Relaxed structures: Y2Sc3AlN6

In Y2Sc3AlN6, one N atom in 12 (site 1 of 6) was replaced by C, P or S. All runs used one cell of 24 atoms, in which the atoms and the lattice relaxed.

Y2Sc3AlN6 (Pm), relaxed in r2SCAN:
{"group": "Pm", "cell": {"a": 5.62, "b": 3.232, "c": 7.908, "beta": 90.34}, "sites": [["Al", "1a", 0.6667, 0, 0.6718], ["N", "1a", 0.3377, 0, 0.8301], ["N", "1a", 0.667, 0, 0.1525], ["N", "1a", 0.9972, 0, 0.5175], ["N", "1b", 0.1655, 0.5, 0.1535], ["N", "1b", 0.5096, 0.5, 0.5245], ["N", "1b", 0.8231, 0.5, 0.8237], ["Sc", "1a", 0.9962, 0, 0.9903], ["Sc", "1b", 0.1666, 0.5, 0.6747], ["Sc", "1b", 0.5015, 0.5, 0.9876], ["Y", "1a", 0.3357, 0, 0.337], ["Y", "1b", 0.8333, 0.5, 0.3367]]}

Y2Sc3AlN6 (Pm), relaxed in PBEsol:
{"group": "Pm", "cell": {"a": 5.587, "b": 3.213, "c": 7.855, "beta": 90.38}, "sites": [["Al", "1a", 0.667, 0, 0.6716], ["N", "1a", 0.3362, 0, 0.8306], ["N", "1a", 0.6667, 0, 0.1521], ["N", "1a", 0.998, 0, 0.5173], ["N", "1b", 0.1656, 0.5, 0.1534], ["N", "1b", 0.5093, 0.5, 0.5244], ["N", "1b", 0.8236, 0.5, 0.8243], ["Sc", "1a", 0.9963, 0, 0.9898], ["Sc", "1b", 0.1668, 0.5, 0.6748], ["Sc", "1b", 0.501, 0.5, 0.9882], ["Y", "1a", 0.3358, 0, 0.3372], ["Y", "1b", 0.8337, 0.5, 0.3362]]}

Y2Sc3AlN6 (Pm), relaxed in r2SCAN+rVV10:
{"group": "Pm", "cell": {"a": 5.608, "b": 3.226, "c": 7.893, "beta": 90.32}, "sites": [["Al", "1a", 0.6667, 0, 0.6718], ["N", "1a", 0.3378, 0, 0.8301], ["N", "1a", 0.667, 0, 0.1524], ["N", "1a", 0.997, 0, 0.5176], ["N", "1b", 0.1656, 0.5, 0.1533], ["N", "1b", 0.5095, 0.5, 0.5245], ["N", "1b", 0.8232, 0.5, 0.8238], ["Sc", "1a", 0.9963, 0, 0.9901], ["Sc", "1b", 0.1666, 0.5, 0.6747], ["Sc", "1b", 0.5014, 0.5, 0.9878], ["Y", "1a", 0.3357, 0, 0.3372], ["Y", "1b", 0.8333, 0.5, 0.3366]]}

Y2Sc3AlN6 (Pm), relaxed in HISS:
{"group": "Pm", "cell": {"a": 5.589, "b": 3.217, "c": 7.874, "beta": 90.28}, "sites": [["Al", "1a", 0.6664, 0, 0.6718], ["N", "1a", 0.3384, 0, 0.8298], ["N", "1a", 0.6672, 0, 0.1528], ["N", "1a", 0.9966, 0, 0.5174], ["N", "1b", 0.1655, 0.5, 0.1536], ["N", "1b", 0.5091, 0.5, 0.5237], ["N", "1b", 0.8236, 0.5, 0.8241], ["Sc", "1a", 0.9962, 0, 0.9908], ["Sc", "1b", 0.1666, 0.5, 0.6745], ["Sc", "1b", 0.5019, 0.5, 0.9875], ["Y", "1a", 0.3356, 0, 0.3367], ["Y", "1b", 0.8329, 0.5, 0.3373]]}

C substituting for N (site 1 of 6) in Y2Sc3AlN6 (Pm), 1 in 12, relaxed in r2SCAN:
24
Lattice="0 -6.4993 0 5.6376 -3.2497 0.011 0.0156 3.2497 7.9226" pbc="T T T"
N 4.707 -8.113 1.238
N 1.879 -6.499 1.214
N 4.707 -4.886 1.238
N 1.87 -3.25 1.218
Y 3.752 -6.499 2.7
Y 0.948 -4.871 2.67
Y 3.753 -3.25 2.658
Y 0.948 -1.628 2.67
N 2.776 -4.853 4.139
N 0.03 -3.25 4.089
N 2.776 -1.646 4.139
N 0.04 0 4.103
Sc 4.728 -4.854 5.344
Al 1.908 -3.25 5.318
Sc 4.728 -1.645 5.344
Al 1.906 0 5.358
N 0.999 -1.628 6.531
N 0.999 1.628 6.531
N 3.735 -3.25 6.576
C 3.734 0 6.573
Sc 2.809 -4.856 7.841
Sc 0.03 -3.25 7.838
Sc 2.809 -1.644 7.841
Sc 0.024 0 7.853

C substituting for N (site 1 of 6) in Y2Sc3AlN6 (Pm), 1 in 12, relaxed in PBEsol:
24
Lattice="0 -6.4562 0 5.604 -3.2281 0.0145 0.0205 3.2281 7.8727" pbc="T T T"
N 4.68 -8.06 1.232
N 1.872 -6.456 1.204
N 4.68 -4.853 1.232
N 1.862 -3.228 1.208
Y 0.942 -4.839 2.649
Y 3.731 -3.228 2.647
Y 0.942 -1.617 2.649
Y 3.732 -6.456 2.685
N 2.762 -4.825 4.115
N 0.031 -3.228 4.065
N 2.762 -1.631 4.115
N 0.034 0 4.076
Sc 4.702 -4.821 5.313
Al 1.882 -3.228 5.286
Sc 4.702 -1.635 5.313
Al 1.9 0 5.317
N 3.731 -3.228 6.545
N 0.995 -1.62 6.494
C 3.724 0 6.54
N 0.995 1.62 6.494
Sc 2.801 -4.824 7.798
Sc 0.037 -3.228 7.789
Sc 2.801 -1.633 7.798
Sc 0.029 0 7.799

C substituting for N (site 1 of 6) in Y2Sc3AlN6 (Pm), 1 in 12, relaxed in r2SCAN+rVV10:
24
Lattice="0 -6.4866 0 5.6261 -3.2433 0.0112 0.0159 3.2433 7.9079" pbc="T T T"
N 4.697 -8.097 1.236
N 1.877 -6.487 1.211
N 4.697 -4.876 1.236
N 1.868 -3.243 1.215
Y 3.745 -6.487 2.696
Y 0.946 -4.862 2.664
Y 3.745 -3.243 2.655
Y 0.946 -1.624 2.664
N 2.77 -4.846 4.132
N 0.034 -3.243 4.084
N 2.77 -1.641 4.132
N 0.04 0 4.096
Sc 4.718 -4.844 5.335
Al 1.892 -3.243 5.307
Sc 4.718 -1.643 5.335
Al 1.903 0 5.345
N 0.997 -1.627 6.518
N 0.997 1.627 6.518
N 3.734 -3.243 6.567
C 3.727 0 6.561
Sc 2.805 -4.846 7.828
Sc 0.031 -3.243 7.824
Sc 2.805 -1.641 7.828
Sc 0.024 0 7.836

P substituting for N (site 1 of 6) in Y2Sc3AlN6 (Pm), 1 in 12, relaxed in r2SCAN:
24
Lattice="0 -6.7906 0 5.722 -3.3953 -0.2052 -0.2879 3.3953 8.0837" pbc="T T T"
Sc 5.626 -6.791 -0.108
N 4.704 -8.434 1.105
N 4.704 -5.147 1.105
N 1.846 -6.791 1.177
N 1.8 -3.395 1.24
Y 3.798 -3.395 2.364
Y 3.769 -6.791 2.665
Y 0.944 -5.077 2.714
Y 0.944 -1.713 2.714
N 2.903 -4.899 3.888
N 2.903 -1.892 3.888
N 0.109 -3.395 4.184
N 0.04 0 4.279
Al 2.159 -3.395 4.929
Sc 4.662 -5.006 5.194
Sc 4.662 -1.785 5.194
Al 1.169 0 5.816
P 3.379 0 6.419
N 3.343 -3.395 6.488
N 0.54 -1.542 6.849
N 0.54 1.542 6.849
Sc 2.445 -4.97 7.928
Sc 2.445 -1.82 7.928
Sc -0.235 -3.395 8.022

P substituting for N (site 1 of 6) in Y2Sc3AlN6 (Pm), 1 in 12, relaxed in PBEsol:
24
Lattice="0 -6.7186 0 5.6828 -3.3593 -0.1649 -0.2321 3.3593 7.9979" pbc="T T T"
Sc 5.594 -6.719 -0.091
N 4.683 -8.347 1.122
N 4.683 -5.09 1.122
N 1.848 -6.719 1.178
N 1.812 -3.359 1.219
Y 3.787 -3.359 2.391
Y 3.75 -6.719 2.681
Y 0.943 -5.021 2.685
Y 0.943 -1.697 2.685
N 2.872 -4.867 3.897
N 2.872 -1.852 3.897
N 0.099 -3.359 4.132
N 0.039 0 4.201
Al 2.108 -3.359 4.951
Sc 4.657 -4.937 5.181
Sc 4.657 -1.781 5.181
Al 1.248 0 5.693
P 3.427 0 6.39
N 3.416 -3.359 6.454
N 0.612 -1.551 6.75
N 0.612 1.551 6.75
Sc 2.497 -4.927 7.882
Sc -0.163 -3.359 7.926
Sc 2.497 -1.791 7.882

P substituting for N (site 1 of 6) in Y2Sc3AlN6 (Pm), 1 in 12, relaxed in r2SCAN+rVV10:
24
Lattice="0 -6.7688 0 5.7089 -3.3844 -0.1933 -0.2713 3.3844 8.0588" pbc="T T T"
Sc 5.612 -6.769 -0.104
N 4.697 -8.407 1.11
N 4.697 -5.13 1.11
N 1.845 -6.769 1.18
N 1.804 -3.384 1.232
Y 3.795 -3.384 2.372
Y 3.761 -6.769 2.672
Y 0.943 -5.061 2.705
Y 0.943 -1.708 2.705
N 2.893 -4.887 3.891
N 2.893 -1.882 3.891
N 0.107 -3.384 4.173
N 0.044 0 4.256
Al 2.146 -3.384 4.935
Sc 4.661 -4.987 5.19
Sc 4.661 -1.781 5.19
Al 1.191 0 5.782
P 3.39 0 6.41
N 3.363 -3.384 6.478
N 0.561 -1.543 6.819
N 0.561 1.543 6.819
Sc 2.459 -4.959 7.915
Sc 2.459 -1.81 7.915
Sc -0.215 -3.384 7.993

P substituting for N (site 1 of 6) in Y2Sc3AlN6 (Pm), 1 in 12, relaxed in HISS:
24
Lattice="0 -6.7581 0 5.6927 -3.3791 -0.2047 -0.2868 3.3791 8.0521" pbc="T T T"
Sc 5.594 -6.758 -0.112
N 4.682 -8.396 1.102
N 4.682 -5.121 1.102
N 1.833 -6.758 1.174
N 1.796 -3.379 1.231
Y 3.778 -3.379 2.361
Y 3.748 -6.758 2.652
Y 0.94 -5.05 2.706
Y 0.94 -1.708 2.706
N 2.889 -4.875 3.871
N 2.889 -1.883 3.871
N 0.11 -3.379 4.165
N 0.038 0 4.263
Al 2.15 -3.379 4.908
Sc 4.639 -4.981 5.174
Sc 4.639 -1.777 5.174
Al 1.163 0 5.791
P 3.36 0 6.394
N 3.33 -3.379 6.46
N 0.537 -1.532 6.818
N 0.537 1.532 6.818
Sc 2.428 -4.954 7.9
Sc 2.428 -1.805 7.9
Sc -0.238 -3.379 7.998

S substituting for N (site 1 of 6) in Y2Sc3AlN6 (Pm), 1 in 12, relaxed in r2SCAN:
24
Lattice="0.0317 -6.7232 0.0237 5.6564 -3.3892 -0.048 -0.0999 3.3326 8.0151" pbc="T T T"
Sc 2.796 -8.326 0.014
Sc 2.762 -5.222 -0.009
N 4.697 -8.456 1.216
N 4.701 -5.143 1.212
N 1.849 -3.402 1.23
N 1.882 -6.773 1.257
Y 3.752 -3.446 2.594
Y 0.933 -5.018 2.657
Y 0.959 -1.715 2.704
Y 3.779 -6.793 2.772
N 2.784 -5.095 4.115
N 2.84 -1.885 4.071
N 0.078 -3.344 4.174
N 0.088 0.02 4.194
Sc 4.816 -4.998 5.341
Al 1.844 -3.079 5.34
Sc 4.649 -1.88 5.306
Al 1.642 0.581 5.254
S 3.5 -0.071 6.528
N 3.631 -3.41 6.614
N 0.857 -1.924 6.698
N 0.824 1.589 6.665
Sc 5.556 -3.442 7.954
Sc -0.024 3.267 7.984

S substituting for N (site 1 of 6) in Y2Sc3AlN6 (Pm), 1 in 12, relaxed in PBEsol:
24
Lattice="0.0207 -6.5939 0.0156 5.6351 -3.3148 -0.0159 -0.0434 3.2781 7.9512" pbc="T T T"
Sc 2.786 -8.154 0.021
Sc 2.758 -5.093 0.001
N 4.686 -8.269 1.227
N 1.874 -6.623 1.247
N 4.694 -5.005 1.22
N 1.857 -3.321 1.222
Y 0.928 -4.922 2.644
Y 3.74 -3.352 2.608
Y 0.953 -1.682 2.682
Y 3.756 -6.635 2.762
N 2.748 -4.951 4.142
N 0.049 -3.294 4.125
N 2.812 -1.772 4.088
N 0.063 0.01 4.123
Al 1.67 0.361 5.223
Sc 4.822 -4.884 5.321
Al 1.877 -3.189 5.304
Sc 4.69 -1.803 5.279
S 3.584 -0.042 6.524
N 3.697 -3.334 6.595
N 0.914 -1.788 6.62
N 0.912 1.611 6.567
Sc 0.061 -3.359 7.941
Sc 5.595 -3.357 7.903

S substituting for N (site 1 of 6) in Y2Sc3AlN6 (Pm), 1 in 12, relaxed in r2SCAN+rVV10:
24
Lattice="0.029 -6.6894 0.0231 5.647 -3.3699 -0.0401 -0.087 3.3165 7.9967" pbc="T T T"
Sc 2.789 -8.282 0.017
Sc 2.757 -5.189 -0.006
N 4.69 -8.409 1.218
N 4.696 -5.109 1.214
N 1.85 -3.382 1.226
N 1.878 -6.735 1.258
Y 3.747 -3.424 2.596
Y 0.931 -4.993 2.653
Y 0.957 -1.708 2.7
Y 3.77 -6.754 2.769
N 2.772 -5.053 4.124
N 2.833 -1.862 4.073
N 0.07 -3.334 4.164
N 0.087 0.017 4.177
Al 1.648 0.539 5.245
Sc 4.814 -4.97 5.335
Al 1.856 -3.101 5.331
Sc 4.656 -1.859 5.296
S 3.513 -0.066 6.523
N 3.64 -3.393 6.606
N 0.842 1.591 6.641
N 0.87 -1.898 6.679
Sc 5.56 -3.425 7.937
Sc -0.011 3.255 7.968
